Orthorhombic BaCaCdPAs from first principles

The starting structure is a calculated one from the Open Quantum Materials Database.

We optimised the atoms and lattice with plane-wave HSE06 in VASP, keeping the symmetry. We then ran r2SCAN-L (VASP) on the result. For comparison we relaxed it with r2SCAN (VASP) and the machine-learned potential PET-OMAD-S.

Computing times, on virtual CPUs of a shared Intel Xeon server
Method | k-points | One run
HSE06 (VASP) | 3×2×3 | 5.9 min on 8 CPUs
r2SCAN (VASP) | 6×4×6 | 3.8 min on 4 CPUs
r2SCAN-L (VASP) | 6×4×6 | 12 min on 2 CPUs
HSEsol (VASP) | 4×2×4 | 7.5 min on 16 CPUs
PET-OMAD-S | n/a | under 1 s on 1 CPU
One run is the wall time to compute the 10-atom cell from scratch, at fixed geometry with those k-points, plus any analysis of its bands, orbitals and charges, which differs between methods. Semilocal runs correct the energies, forces and stresses of HSE06 (VASP) for a coarse k-mesh, and a single run's time leaves them out.

The formation energy's elemental references include orthorhombic P. r2SCAN-L is an orbital-free form of r2SCAN, which takes the density's Laplacian in place of the kinetic energy density. r2SCAN-L typically makes a semiconductor's gap 0.8 eV too narrow. The HSE06 k-mesh is coarse, which can put its gap about 0.1 eV off.

The crystal is orthorhombic (Cmc21). Its primitive cell in extended XYZ format, in Å:
10
Lattice="4.3989 0 0 0 0 7.2109 2.1994 -8.7302 0" pbc="T T T"
P 2.199 -5.831 0.421
P 4.399 -2.9 4.027
Ca 2.199 -8.207 5.991
Ca 4.399 -0.523 2.386
As 2.199 -1.005 0.283
As 4.399 -7.725 3.888
Cd 2.199 -1.663 4.757
Cd 4.399 -7.067 1.152
Ba 2.199 -5.197 3.626
Ba 4.399 -3.534 0.02

Ba has 2 As at 3.36 and 3 P at 3.21 to 3.27 Å.

Property | Method and value
Band gap (eV) | HSE06 gives 1.56, r2SCAN gives 1.20, r2SCAN-L gives 1.16
Formation energy (eV/atom) | HSE06 gives −1.082, r2SCAN gives −1.152, PET-OMAD-S gives −0.973
Volume per atom (Å³) | HSE06 gives 27.69, r2SCAN gives 27.71, PET-OMAD-S gives 26.59
Bulk modulus (GPa) | PET-OMAD-S gives 43
Harmonic-mean electron mass (m_e) | r2SCAN gives 0.358
Harmonic-mean hole mass (m_e) | r2SCAN gives 0.44
Shear modulus (GPa) | PET-OMAD-S gives 27

In HSE06 the gap is indirect; the valence edge is mainly As p and P p.

At 0 K, PBEsol in the program VASP finds no imaginary vibration at the zone centre.